Crystal record: Sb3BiN4O4 (Cm)

Sb3BiN4O4 was modelled from Ta3NbN4O4 (Cm; itself made from TaNO by substitution) by replacing Ta by Sb, then replacing Nb by Bi.

VASP relaxed the cell in PBE, with PBE PAW potentials (N, O, Sb, Bi_d), a 520 eV cutoff, Gaussian smearing of 0.1 eV. A copy was also relaxed with the machine-learned potential PET-MAD-S 1.6.

Computing times, on virtual CPUs of a shared server
Method | k-points | One run
PBE (VASP) | 8×8×5 | 2.7 min on 4 CPUs
LAK (VASP) | 8×8×5 | 3.6 min on 12 CPUs
PET-MAD-S 1.6 | n/a | under 1 s on 1 CPU
One run is the wall time to compute the 12-atom cell from scratch, at fixed geometry with those k-points, plus any analysis of its bands, orbitals and charges, which differs between methods.

The density of states is a broadened average over interpolated bands, and can be 20% or more from the value at the Fermi level itself. The orbitals' densities at the program's own Fermi level add up to more than the PBE density of states. Two such values in three are over 10% too low, and some by half.

The crystal is monoclinic (Cm). Its primitive cell in POSCAR format:
Sb3BiN4O4
1.0
5.8563 3.8708 -0.0004
7.0199 0.0029 -0.0004
-1.9161 -0.5764 -6.6067
N O Bi Sb
4 4 1 3
Direct
0.2415 0.2415 0.8351
0.75 0.75 0.1446
0.5576 0.5576 0.8785
0.4441 0.4441 0.118
0.3937 0.3937 0.5191
0.6263 0.6263 0.4939
0.1386 0.1386 0.2212
0.8511 0.8511 0.7843
0.3104 0.3104 0.2186
0.3972 0.3972 0.8039
0.6003 0.6003 0.1979
0.6891 0.6891 0.785

At 0 K, PET-MAD-S 1.6 finds no imaginary vibration at the zone centre.

Property | Method and value
Formation energy (eV/atom) | PBE gives −0.087
Volume per atom (Å³) | PBE gives 14.95, PET-MAD-S 1.6 gives 14.43
Bulk modulus (GPa) | PET-MAD-S 1.6 gives 151
Density of states within 0.4 eV of E_F (states/eV per atom) | PBE gives 0.09

It has no band gap in PBE. In Quantum ESPRESSO, PBE gives a formation energy of −0.024 eV/atom.